Relaxed structures: K2VI3F

In K2VI3F, every K atom was replaced by Li, Na, Rb or Cs. Each began in the structure of K2VI3F, and the atoms and the lattice relaxed within its symmetry.

K2VI3F (Immm), spin-polarized, relaxed in HSEsol (our DFT code):
{"group": "Immm", "cell": {"a": 4.156, "b": 5.71, "c": 18.257}, "sites": [["F", "2b", 0, 0.5, 0.5], ["I", "2d", 0, 0.5, 0], ["I", "4i", 0, 0, 0.1581], ["K", "4i", 0, 0, 0.3499], ["V", "2a", 0, 0, 0]]}

K2VI3F (Immm), spin-polarized, relaxed in AM05 (SIESTA):
{"group": "Immm", "cell": {"a": 4.143, "b": 5.817, "c": 18.418}, "sites": [["F", "2b", 0, 0.5, 0.5], ["I", "2d", 0, 0.5, 0], ["I", "4i", 0, 0, 0.1565], ["K", "4i", 0, 0, 0.3507], ["V", "2a", 0, 0, 0]]}

Li2VI3F (Immm), spin-polarized, unstable to distortion according to a learned potential, relaxed in PBEsol (our DFT code):
{"group": "Immm", "cell": {"a": 3.979, "b": 5.601, "c": 15.833}, "sites": [["F", "2b", 0, 0.5, 0.5], ["I", "2d", 0, 0.5, 0], ["I", "4i", 0, 0, 0.1756], ["Li", "4i", 0, 0, 0.3529], ["V", "2a", 0, 0, 0]]}

Li2VI3F (Immm), spin-polarized, unstable to distortion according to a learned potential, relaxed in r2SCAN (our DFT code):
{"group": "Immm", "cell": {"a": 4.082, "b": 5.664, "c": 16.198}, "sites": [["F", "2b", 0, 0.5, 0.5], ["I", "2d", 0, 0.5, 0], ["I", "4i", 0, 0, 0.1758], ["Li", "4i", 0, 0, 0.3495], ["V", "2a", 0, 0, 0]]}

Li2VI3F (Immm), spin-polarized, unstable to distortion according to a learned potential, relaxed in HSEsol (our DFT code):
{"group": "Immm", "cell": {"a": 4.025, "b": 5.578, "c": 16.004}, "sites": [["F", "2b", 0, 0.5, 0.5], ["I", "2d", 0, 0.5, 0], ["I", "4i", 0, 0, 0.176], ["Li", "4i", 0, 0, 0.3498], ["V", "2a", 0, 0, 0]]}

Na2VI3F (Immm), spin-polarized, unstable to distortion according to a learned potential, relaxed in PBEsol (our DFT code):
{"group": "Immm", "cell": {"a": 4.04, "b": 5.574, "c": 17.053}, "sites": [["F", "2b", 0, 0.5, 0.5], ["I", "2d", 0, 0.5, 0], ["I", "4i", 0, 0, 0.1656], ["Na", "4i", 0, 0, 0.3517], ["V", "2a", 0, 0, 0]]}

Na2VI3F (Immm), spin-polarized, unstable to distortion according to a learned potential, relaxed in r2SCAN (our DFT code):
{"group": "Immm", "cell": {"a": 4.123, "b": 5.624, "c": 17.32}, "sites": [["F", "2b", 0, 0.5, 0.5], ["I", "2d", 0, 0.5, 0], ["I", "4i", 0, 0, 0.1671], ["Na", "4i", 0, 0, 0.3512], ["V", "2a", 0, 0, 0]]}

Na2VI3F (Immm), spin-polarized, unstable to distortion according to a learned potential, relaxed in HSEsol (our DFT code):
{"group": "Immm", "cell": {"a": 4.073, "b": 5.568, "c": 17.147}, "sites": [["F", "2b", 0, 0.5, 0.5], ["I", "2d", 0, 0.5, 0], ["I", "4i", 0, 0, 0.1668], ["Na", "4i", 0, 0, 0.3509], ["V", "2a", 0, 0, 0]]}

Rb2VI3F (Immm), spin-polarized, relaxed in PBEsol (our DFT code):
{"group": "Immm", "cell": {"a": 4.158, "b": 5.845, "c": 18.636}, "sites": [["F", "2b", 0, 0.5, 0.5], ["I", "2d", 0, 0.5, 0], ["I", "4i", 0, 0, 0.1527], ["Rb", "4i", 0, 0, 0.3485], ["V", "2a", 0, 0, 0]]}

Rb2VI3F (Immm), spin-polarized, relaxed in r2SCAN (our DFT code):
{"group": "Immm", "cell": {"a": 4.258, "b": 5.911, "c": 18.994}, "sites": [["F", "2b", 0, 0.5, 0.5], ["I", "2d", 0, 0.5, 0], ["I", "4i", 0, 0, 0.1542], ["Rb", "4i", 0, 0, 0.3488], ["V", "2a", 0, 0, 0]]}

Rb2VI3F (Immm), spin-polarized, relaxed in HSEsol (our DFT code):
{"group": "Immm", "cell": {"a": 4.196, "b": 5.835, "c": 18.759}, "sites": [["F", "2b", 0, 0.5, 0.5], ["I", "2d", 0, 0.5, 0], ["I", "4i", 0, 0, 0.154], ["Rb", "4i", 0, 0, 0.3487], ["V", "2a", 0, 0, 0]]}

Cs2VI3F (Immm), spin-polarized, relaxed in PBEsol (our DFT code):
{"group": "Immm", "cell": {"a": 4.172, "b": 6.073, "c": 19.268}, "sites": [["Cs", "4i", 0, 0, 0.346], ["F", "2b", 0, 0.5, 0.5], ["I", "2d", 0, 0.5, 0], ["I", "4i", 0, 0, 0.1468], ["V", "2a", 0, 0, 0]]}

Cs2VI3F (Immm), spin-polarized, relaxed in r2SCAN (our DFT code):
{"group": "Immm", "cell": {"a": 4.296, "b": 6.156, "c": 19.693}, "sites": [["Cs", "4i", 0, 0, 0.3463], ["F", "2b", 0, 0.5, 0.5], ["I", "2d", 0, 0.5, 0], ["I", "4i", 0, 0, 0.1478], ["V", "2a", 0, 0, 0]]}

Cs2VI3F (Immm), spin-polarized, relaxed in HSEsol (our DFT code):
{"group": "Immm", "cell": {"a": 4.231, "b": 6.051, "c": 19.411}, "sites": [["Cs", "4i", 0, 0, 0.3465], ["F", "2b", 0, 0.5, 0.5], ["I", "2d", 0, 0.5, 0], ["I", "4i", 0, 0, 0.1481], ["V", "2a", 0, 0, 0]]}

Cs2VI3F (Immm), spin-polarized, relaxed in AM05 (SIESTA):
{"group": "Immm", "cell": {"a": 4.213, "b": 6.149, "c": 19.587}, "sites": [["Cs", "4i", 0, 0, 0.3474], ["F", "2b", 0, 0.5, 0.5], ["I", "2d", 0, 0.5, 0], ["I", "4i", 0, 0, 0.1465], ["V", "2a", 0, 0, 0]]}

Rb2VI3F (Immm), held on the lattice of K2VI3F, spin-polarized, relaxed in HSE06 (our DFT code):
{"group": "Immm", "cell": {"a": 4.221, "b": 5.807, "c": 18.594}, "sites": [["F", "2b", 0, 0.5, 0.5], ["I", "2d", 0, 0.5, 0], ["I", "4i", 0, 0, 0.1561], ["Rb", "4i", 0, 0, 0.3483], ["V", "2a", 0, 0, 0]]}

Rb2VI3F (Immm), held on the lattice of K2VI3F, spin-polarized, relaxed in PBEsol (our DFT code):
{"group": "Immm", "cell": {"a": 4.126, "b": 5.712, "c": 18.131}, "sites": [["F", "2b", 0, 0.5, 0.5], ["I", "2d", 0, 0.5, 0], ["I", "4i", 0, 0, 0.1553], ["Rb", "4i", 0, 0, 0.3479], ["V", "2a", 0, 0, 0]]}

Rb2VI3F (Immm), held on the lattice of K2VI3F, spin-polarized, relaxed in r2SCAN (our DFT code):
{"group": "Immm", "cell": {"a": 4.213, "b": 5.77, "c": 18.458}, "sites": [["F", "2b", 0, 0.5, 0.5], ["I", "2d", 0, 0.5, 0], ["I", "4i", 0, 0, 0.1567], ["Rb", "4i", 0, 0, 0.3484], ["V", "2a", 0, 0, 0]]}

Rb2VI3F (Immm), held on the lattice of K2VI3F, spin-polarized, relaxed in HSEsol (our DFT code):
{"group": "Immm", "cell": {"a": 4.157, "b": 5.71, "c": 18.254}, "sites": [["F", "2b", 0, 0.5, 0.5], ["I", "2d", 0, 0.5, 0], ["I", "4i", 0, 0, 0.1565], ["Rb", "4i", 0, 0, 0.3482], ["V", "2a", 0, 0, 0]]}
